Relaxed structures: CoCu

The Co and Cu atoms of CoCu were arranged in different patterns on the sites that they share. All patterns used one cell of 8 atoms, and the atoms and the lattice relaxed.

CoCu (P-6m2), spin-polarized, relaxed in PBE (VASP):
{"group": "P-6m2", "cell": {"a": 2.516, "c": 16.666}, "sites": [["Co", "2g", 0, 0, 0.1283], ["Co", "2i", "2/3", "1/3", 0.2443], ["Cu", "1c", "1/3", "2/3", 0], ["Cu", "1d", "1/3", "2/3", 0.5], ["Cu", "2g", 0, 0, 0.3717]]}

CoCu (P-3m1), spin-polarized, relaxed in PBE (VASP):
{"group": "P-3m1", "cell": {"a": 2.516, "c": 16.669}, "sites": [["Co", "2c", 0, 0, 0.2437], ["Co", "2d", "1/3", "2/3", 0.8722], ["Cu", "1a", 0, 0, 0], ["Cu", "1b", 0, 0, 0.5], ["Cu", "2d", "1/3", "2/3", 0.3718]]}
